Crystal record: Sc3AuGa2 (P4/mmm)

This crystal was built from Sc3PdGa2 (P4/mmm) by replacing Pd by Au.

How was it computed?
Our DFT code relaxed the cell in r2SCAN, with our DFT code's soft PAW datasets, plane waves to 500 eV, Gaussian smearing of 0.1 eV. A copy was also relaxed with PBEsol (our DFT code).

Computing times, on virtual CPUs of a shared AMD EPYC server
Method | k-points | One run
r2SCAN (our DFT code) | 12×12×4 | 51 s on 1 CPU
PBEsol (our DFT code) | 12×12×4 | 32 s on 1 CPU
MS2 (GPAW) | 12×12×4 | not given
HSE06 (our DFT code) | 10×10×3 | 42 s on 4 CPUs
One run is the wall time to compute the 6-atom cell from scratch, at fixed geometry with those k-points, plus any analysis of its bands, orbitals and charges, which differs between methods.

The plasma energy is the unscreened one, from the bands' slopes on the Fermi surface, which was sampled on a fine grid of its own, and not on the k-mesh. It is not the plasmon's energy, which is shifted by transitions between bands. Among metals that have been measured, Drude fits to optical data mostly come within 10% of such values for simple and noble metals. They are up to about 40% lower for transition metals and their compounds, and lower still for strongly correlated ones. The mean over directions is a root mean square. Spin-orbit coupling can matter with Au: in tests on metals with 5d elements, it lowered the plasma energy by 5% typically and 17% at most. The product ρλ of resistivity and mean free path follows from the Fermi surface alone, which was sampled on a fine grid of its own, and not on the k-mesh. It assumes one mean free path λ for all electrons, and gives neither ρ nor λ by itself. The smaller it is, the less resistivity a thin film's or wire's surfaces add. As a guide to real films it is rough: among metals that have been measured, fits to resistivity against thickness match it for some, and are larger for most, at times tenfold. The mean over directions is a harmonic one, and can be far from the value in any one direction: here the values in the basal plane and along c differ by a factor of up to 1.9. Spin-orbit coupling can matter with Au: in tests on W and Pt, it raised ρλ by 10 to 25%.

Where are the atoms?
The crystal is tetragonal (P4/mmm). Its primitive cell in extended XYZ format, in Å:
6
Lattice="3.3821 0 0 0 3.3821 0 0 0 9.9512" pbc="T T T"
Sc 0 0 0
Sc 0 0 3.303
Sc 0 0 6.648
Ga 1.691 1.691 1.638
Ga 1.691 1.691 8.313
Au 1.691 1.691 4.976

What does the calculation predict?
Property | r2SCAN | PBEsol
Formation energy (eV/atom) | −0.727 | −0.702
Volume per atom (Å³) | 18.97 | 18.46
Drude plasma energy (mean over directions), in eV | 3.44 | 3.28
Resistivity times mean free path, ρλ (mean over directions), in 10⁻¹⁶ Ω m² | 18.6 | 16.5

It has no band gap in r2SCAN, and the states at the Fermi level are mainly Sc d. It has none in HSE06 either.

What is known of its stability?
At 0 K, PBEsol finds an imaginary vibration in a supercell of 192 atoms, which may only come from too few k-points, though PBEsol in the program VASP finds no imaginary vibration at the zone centre.